Relaxed structures: ZrNi

Films of ZrNi with (010) faces were cut to different thicknesses. Each has the bulk's composition, and bare surfaces. The in-plane lattice was held at the bulk's, and all atoms relaxed.

ZrNi (Cmcm), relaxed in r2SCAN (VASP):
{"group": "Cmcm", "cell": {"a": 3.27, "b": 10.004, "c": 4.044}, "sites": [["Ni", "4c", 0, 0.0831, 0.25], ["Zr", "4c", 0, 0.3618, 0.25]]}

The (010) surface of ZrNi (Cmcm), 4.9 Å film, relaxed in r2SCAN (VASP):
4
Lattice="4.0441 0 0 0 3.2698 0 0 0 15.7415" pbc="T T F"
Zr 3.033 0 6.55
Ni 1.011 1.635 7.093
Ni 3.033 1.635 8.649
Zr 1.011 0 9.191

The (010) surface of ZrNi (Cmcm), 9.9 Å film, relaxed in r2SCAN (VASP):
8
Lattice="4.0441 0 0 0 3.2698 0 0 0 20.6752" pbc="T T F"
Zr 3.033 0 6.513
Ni 1.011 1.635 7.029
Ni 3.033 1.635 8.648
Zr 1.011 0 9.219
Zr 3.033 1.635 11.456
Ni 1.011 0 12.027
Ni 3.033 0 13.646
Zr 1.011 1.635 14.162

The (010) surface of ZrNi (Cmcm), 14.8 Å film, relaxed in r2SCAN (VASP):
12
Lattice="4.0441 0 0 0 3.2698 0 0 0 25.6089" pbc="T T F"
Zr 3.033 0 6.468
Ni 1.011 1.635 6.991
Ni 3.033 1.635 8.604
Zr 1.011 0 9.178
Zr 3.033 1.635 11.419
Ni 1.011 0 11.972
Ni 3.033 0 13.637
Zr 1.011 1.635 14.19
Zr 3.033 0 16.431
Ni 1.011 1.635 17.005
Ni 3.033 1.635 18.618
Zr 1.011 0 19.141

The (010) surface of ZrNi (Cmcm), 19.7 Å film, relaxed in r2SCAN (VASP):
16
Lattice="4.0441 0 0 0 3.2698 0 0 0 30.5427" pbc="T T F"
Zr 3.033 0 6.431
Ni 1.011 1.635 6.95
Ni 3.033 1.635 8.569
Zr 1.011 0 9.139
Zr 3.033 1.635 11.38
Ni 1.011 0 11.932
Ni 3.033 0 13.598
Zr 1.011 1.635 14.149
Zr 3.033 0 16.393
Ni 1.011 1.635 16.944
Ni 3.033 1.635 18.61
Zr 1.011 0 19.163
Zr 3.033 1.635 21.403
Ni 1.011 0 21.973
Ni 3.033 0 23.593
Zr 1.011 1.635 24.112
